Relaxed structures: ZrSeTe

Sheets with different numbers of (0001) layers were taken from layered ZrSeTe, stacked as in the bulk. Each sheet stands free in vacuum, and its atoms and in-plane lattice relaxed.

A sheet of ZrSeTe (P3m1), 5 layers, relaxed in PBE+D3(BJ) (VASP):
15
Lattice="3.8051 0 0 -1.9026 3.2954 0 0 0 41.7303" pbc="T T F"
Se 1.903 1.098 6.446
Zr 0 0 7.968
Te 0 2.197 9.873
Se 1.903 1.098 12.803
Zr 0 0 14.329
Te 0 2.197 16.229
Se 1.903 1.098 19.153
Zr 0 0 20.678
Te 0 2.197 22.578
Se 1.903 1.098 25.501
Zr 0 0 27.027
Te 0 2.197 28.927
Se 1.903 1.098 31.861
Zr 0 0 33.382
Te 0 2.197 35.295
